Relaxed structures: Hg2Zn2S3Se

Films of Hg2Zn2S3Se with (010) faces were cut to different thicknesses. Each has the bulk's composition, and bare surfaces. Indices refer to the conventional cell of the ordered crystal (Cm). The in-plane lattice was held at the bulk's, and all atoms relaxed.

The (010) surface of Hg2Zn2S3Se (Cm), 4.0 Å film, relaxed in HSE06:
16
Lattice="13.2912 0.0121 0 -0.0305 7.0349 0 0 0 14.9984" pbc="T T F"
S 0.923 1.237 6.2
S 10.788 6.035 6.186
Se 4.348 5.822 6.422
S 7.625 1.004 6.601
Hg 13.138 6.165 6.967
Zn 9.838 0.824 7.126
Hg 3.171 0.941 7.201
Zn 6.535 6.163 7.351
Zn 13.196 2.651 7.647
Hg 9.801 4.465 7.798
Zn 3.177 4.336 7.872
Hg 6.507 2.642 8.031
S 0.965 4.516 8.397
Se 11.009 2.311 8.576
S 4.157 2.511 8.812
S 7.553 4.76 8.798

The (010) surface of Hg2Zn2S3Se (Cm), 4.0 Å film, relaxed in PBEsol:
16
Lattice="13.1675 0 0 -0.0366 6.9658 0 0 0 14.9984" pbc="T T F"
S 0.901 1.214 6.181
S 10.692 5.986 6.162
Se 4.299 5.784 6.435
S 7.568 0.955 6.588
Hg 13.018 6.063 6.996
Zn 9.759 0.811 7.134
Hg 3.116 0.965 7.229
Zn 6.463 6.085 7.378
Zn 13.065 2.602 7.62
Hg 9.681 4.448 7.769
Zn 3.157 4.294 7.865
Hg 6.453 2.58 8.002
S 0.966 4.438 8.411
Se 10.901 2.301 8.563
S 4.127 2.503 8.836
S 7.467 4.696 8.817

The (010) surface of Hg2Zn2S3Se (Cm), 4.0 Å film, relaxed in r2SCAN:
16
Lattice="13.269 -0.0215 0 -0.0482 7.0274 0 0 0 14.9984" pbc="T T F"
S 0.903 1.235 6.191
S 10.761 6.023 6.158
Se 4.323 5.819 6.451
S 7.629 0.955 6.59
Hg 13.107 6.097 6.994
Zn 9.833 0.797 7.118
Hg 3.14 0.957 7.227
Zn 6.505 6.135 7.368
Zn 13.164 2.61 7.63
Hg 9.751 4.46 7.771
Zn 3.174 4.322 7.88
Hg 6.496 2.594 8.004
S 0.97 4.479 8.408
Se 10.982 2.294 8.547
S 4.151 2.52 8.84
S 7.513 4.738 8.807

The (010) surface of Hg2Zn2S3Se (Cm), 6.0 Å film, relaxed in HSE06:
24
Lattice="13.2912 0.0121 0 -0.0305 7.0349 0 0 0 16.9968" pbc="T T F"
Se 4.271 5.625 6.347
S 10.738 5.761 6.293
S 7.579 1.095 6.381
S 0.855 1.556 6.44
Hg 3.162 0.799 6.766
Hg 13.013 6.453 6.789
Zn 9.738 0.672 6.87
Zn 6.522 6.185 6.913
Se 10.919 2.107 8.498
Hg 6.728 2.288 8.498
S 4.177 2.443 8.498
Zn 0.304 2.532 8.498
Hg 10.094 4.635 8.498
Zn 3.391 4.676 8.498
S 0.962 4.806 8.498
S 7.477 4.783 8.498
Zn 9.738 0.672 10.126
Zn 6.522 6.185 10.084
Hg 3.162 0.799 10.231
Hg 13.013 6.453 10.208
S 7.579 1.095 10.616
S 0.855 1.556 10.557
Se 4.271 5.625 10.649
S 10.738 5.761 10.704

The (010) surface of Hg2Zn2S3Se (Cm), 6.0 Å film, relaxed in PBEsol:
24
Lattice="13.1675 0 0 -0.0366 6.9658 0 0 0 16.9968" pbc="T T F"
S 10.636 5.685 6.29
S 7.53 1.069 6.387
S 0.823 1.563 6.448
Se 4.227 5.571 6.367
Hg 3.113 0.798 6.812
Hg 12.902 6.362 6.849
Zn 9.661 0.633 6.92
Zn 6.45 6.135 6.964
Se 10.825 2.094 8.498
Hg 6.665 2.219 8.498
S 4.141 2.449 8.498
Zn 0.268 2.481 8.498
Hg 9.976 4.618 8.498
S 0.964 4.73 8.498
Zn 3.364 4.657 8.498
S 7.392 4.71 8.498
Zn 6.45 6.135 10.032
Zn 9.661 0.633 10.077
Hg 12.902 6.362 10.148
Hg 3.113 0.798 10.185
S 0.823 1.563 10.549
S 7.53 1.069 10.609
Se 4.227 5.571 10.63
S 10.636 5.685 10.706

The (010) surface of Hg2Zn2S3Se (Cm), 6.0 Å film, relaxed in r2SCAN:
24
Lattice="13.269 -0.0215 0 -0.0482 7.0274 0 0 0 16.9968" pbc="T T F"
S 10.695 5.723 6.284
S 7.577 1.055 6.381
S 0.856 1.598 6.447
Se 4.263 5.595 6.363
Hg 3.143 0.762 6.775
Hg 12.955 6.459 6.8
Zn 9.713 0.618 6.901
Zn 6.495 6.165 6.946
Se 10.909 2.053 8.498
Hg 6.693 2.247 8.498
S 4.152 2.448 8.498
Zn 0.327 2.558 8.498
Hg 10.077 4.585 8.498
Zn 3.368 4.662 8.498
S 0.962 4.816 8.498
S 7.45 4.755 8.498
Zn 9.713 0.618 10.096
Zn 6.495 6.165 10.051
Hg 3.143 0.762 10.222
Hg 12.955 6.459 10.197
S 0.856 1.598 10.549
S 7.577 1.055 10.616
Se 4.263 5.595 10.634
S 10.695 5.723 10.713

The (010) surface of Hg2Zn2S3Se (Cm), 8.0 Å film, relaxed in HSE06:
32
Lattice="13.2912 0.0121 0 -0.0305 7.0349 0 0 0 18.9952" pbc="T T F"
S 10.731 5.899 6.187
Se 4.283 5.685 6.332
S 7.586 1.079 6.419
S 0.792 1.397 6.352
Hg 3.112 0.823 6.88
Hg 13.065 6.241 6.899
Zn 9.766 0.751 6.953
Zn 6.48 6.227 7.088
Zn 0.143 2.409 8.325
Hg 6.692 2.393 8.342
Zn 3.356 4.635 8.35
Hg 9.992 4.697 8.25
S 0.957 4.633 8.443
Se 10.886 2.231 8.518
S 4.157 2.435 8.555
S 7.442 4.834 8.647
S 0.812 1.311 10.348
S 10.787 5.959 10.44
Se 4.225 5.742 10.477
S 7.618 1.122 10.553
Zn 10.017 1.123 10.645
Hg 3.361 1.174 10.745
Hg 0.031 5.905 10.654
Zn 6.773 5.932 10.67
Zn 13.141 2.716 11.907
Zn 3.105 4.263 12.042
Hg 6.435 2.718 12.096
Hg 9.743 4.347 12.115
S 0.925 4.591 12.577
S 7.422 4.92 12.643
Se 10.944 2.173 12.663
S 4.101 2.376 12.809

The (010) surface of Hg2Zn2S3Se (Cm), 8.0 Å film, relaxed in PBEsol:
32
Lattice="13.1675 0 0 -0.0366 6.9658 0 0 0 18.9952" pbc="T T F"
S 10.628 5.827 6.192
S 7.527 1.055 6.442
S 0.766 1.4 6.373
Se 4.239 5.624 6.368
Hg 3.065 0.814 6.936
Zn 9.678 0.71 7.001
Hg 12.939 6.166 6.957
Zn 6.407 6.177 7.145
Zn 0.13 2.37 8.344
Hg 9.882 4.673 8.273
Hg 6.641 2.328 8.387
Zn 3.334 4.607 8.38
Se 10.786 2.209 8.523
S 0.964 4.564 8.452
S 4.12 2.428 8.57
S 7.357 4.774 8.666
S 0.792 1.291 10.329
S 10.686 5.911 10.426
S 7.566 1.081 10.543
Se 4.184 5.692 10.472
Zn 9.936 1.125 10.615
Hg 0.039 5.811 10.608
Hg 3.316 1.19 10.722
Zn 6.696 5.853 10.652
Zn 13.009 2.694 11.851
Hg 6.373 2.683 12.039
Zn 3.076 4.193 11.994
Hg 9.631 4.297 12.059
Se 10.841 2.141 12.628
S 0.925 4.538 12.553
S 7.331 4.883 12.622
S 4.063 2.344 12.803

The (010) surface of Hg2Zn2S3Se (Cm), 8.0 Å film, relaxed in r2SCAN:
32
Lattice="13.269 -0.0215 0 -0.0482 7.0274 0 0 0 18.9952" pbc="T T F"
S 10.704 5.889 6.165
S 7.596 1.039 6.418
S 0.764 1.41 6.364
Se 4.273 5.672 6.37
Hg 3.073 0.8 6.906
Zn 9.759 0.714 6.976
Hg 13.035 6.183 6.958
Zn 6.456 6.219 7.129
Hg 9.958 4.668 8.223
Zn 0.135 2.404 8.333
Hg 6.656 2.368 8.312
Zn 3.345 4.626 8.372
Se 10.87 2.204 8.514
S 0.965 4.606 8.468
S 4.133 2.439 8.575
S 7.41 4.816 8.659
S 0.8 1.313 10.336
S 10.744 5.942 10.42
S 7.623 1.082 10.527
Se 4.211 5.728 10.482
Zn 10.004 1.101 10.623
Hg -0.003 5.893 10.684
Zn 6.746 5.907 10.662
Hg 3.348 1.165 10.772
Zn 13.115 2.695 11.866
Hg 6.425 2.68 12.037
Zn 3.101 4.239 12.019
Hg 9.684 4.303 12.089
Se 10.931 2.147 12.625
S 0.937 4.564 12.577
S 7.374 4.913 12.631
S 4.093 2.386 12.83

The (010) surface of Hg2Zn2S3Se (Cm), 10.0 Å film, relaxed in HSE06:
40
Lattice="13.2912 0.0121 0 -0.0305 7.0349 0 0 0 20.9936" pbc="T T F"
S 10.685 5.825 6.219
Se 4.267 5.659 6.314
S 7.569 1.088 6.358
S 0.764 1.451 6.455
Hg 3.077 0.775 6.79
Zn 9.732 0.716 6.9
Hg 12.984 6.312 6.865
Zn 6.482 6.226 7.003
Hg 6.719 2.339 8.377
S 4.166 2.465 8.403
S 0.948 4.66 8.412
Zn 3.36 4.666 8.392
Hg 9.997 4.698 8.379
Se 10.873 2.203 8.467
Zn 0.134 2.419 8.478
S 7.427 4.806 8.55
S 7.597 1.077 10.497
Zn 9.975 1.076 10.497
Hg 3.392 1.262 10.497
S 0.8 1.376 10.497
Se 4.183 5.771 10.497
Hg 0.12 5.912 10.497
Zn 6.698 5.902 10.497
S 10.823 5.924 10.497
S 7.427 4.806 12.443
Se 10.873 2.203 12.526
Zn 0.134 2.419 12.516
Hg 6.719 2.339 12.617
S 4.166 2.465 12.591
S 0.948 4.66 12.581
Zn 3.36 4.666 12.601
Hg 9.997 4.698 12.615
Zn 6.482 6.226 13.991
Zn 9.732 0.716 14.094
Hg 12.984 6.312 14.129
Hg 3.077 0.775 14.204
S 0.764 1.451 14.539
S 7.569 1.088 14.635
Se 4.267 5.659 14.679
S 10.685 5.825 14.774

The (010) surface of Hg2Zn2S3Se (Cm), 10.0 Å film, relaxed in PBEsol:
40
Lattice="13.1675 0 0 -0.0366 6.9658 0 0 0 20.9936" pbc="T T F"
S 10.59 5.761 6.234
S 7.52 1.065 6.388
Se 4.229 5.604 6.362
S 0.723 1.449 6.491
Hg 3.017 0.761 6.853
Zn 9.654 0.681 6.967
Hg 12.873 6.209 6.961
Zn 6.414 6.183 7.076
Hg 6.651 2.285 8.402
S 4.125 2.454 8.419
Zn 3.334 4.632 8.419
Hg 9.884 4.671 8.389
Se 10.771 2.184 8.496
Zn 0.115 2.382 8.504
S 0.956 4.586 8.451
S 7.343 4.745 8.579
S 7.538 1.046 10.497
Zn 9.886 1.062 10.497
Hg 3.359 1.25 10.497
S 0.788 1.373 10.497
Se 4.147 5.71 10.497
Zn 6.631 5.837 10.497
Hg 0.11 5.867 10.497
S 10.717 5.868 10.497
S 7.343 4.745 12.415
Se 10.771 2.184 12.497
Zn 0.115 2.382 12.489
S 0.956 4.586 12.543
Hg 6.651 2.285 12.591
S 4.125 2.454 12.575
Zn 3.334 4.632 12.574
Hg 9.884 4.671 12.604
Zn 6.414 6.183 13.918
Zn 9.654 0.681 14.027
Hg 12.873 6.209 14.032
Hg 3.017 0.761 14.14
S 0.723 1.449 14.502
S 7.52 1.065 14.605
Se 4.229 5.604 14.632
S 10.59 5.761 14.76

The (010) surface of Hg2Zn2S3Se (Cm), 10.0 Å film, relaxed in r2SCAN:
40
Lattice="13.269 -0.0215 0 -0.0482 7.0274 0 0 0 20.9936" pbc="T T F"
S 10.643 5.81 6.212
Se 4.271 5.639 6.347
S 7.578 1.063 6.369
S 0.73 1.466 6.474
Hg 3.019 0.718 6.786
Zn 9.722 0.684 6.937
Hg 12.944 6.25 6.923
Zn 6.466 6.229 7.047
Hg 6.683 2.309 8.383
S 4.138 2.458 8.389
S 0.96 4.636 8.428
Zn 3.359 4.648 8.41
Hg 9.96 4.672 8.378
Se 10.857 2.176 8.48
Zn 0.126 2.417 8.495
S 7.391 4.792 8.565
S 7.597 1.046 10.497
Zn 9.957 1.053 10.497
Hg 3.406 1.253 10.497
S 0.796 1.397 10.497
Se 4.172 5.747 10.497
Hg 0.11 5.925 10.497
Zn 6.675 5.884 10.497
S 10.79 5.912 10.497
S 7.391 4.792 12.429
Se 10.857 2.176 12.513
Zn 0.126 2.417 12.499
Hg 6.683 2.309 12.611
S 4.138 2.458 12.605
S 0.96 4.636 12.566
Zn 3.359 4.648 12.584
Hg 9.96 4.672 12.615
Zn 6.466 6.229 13.947
Zn 9.722 0.684 14.057
Hg 12.944 6.25 14.071
Hg 3.019 0.718 14.208
S 0.73 1.466 14.519
S 7.578 1.063 14.625
Se 4.271 5.639 14.646
S 10.643 5.81 14.782
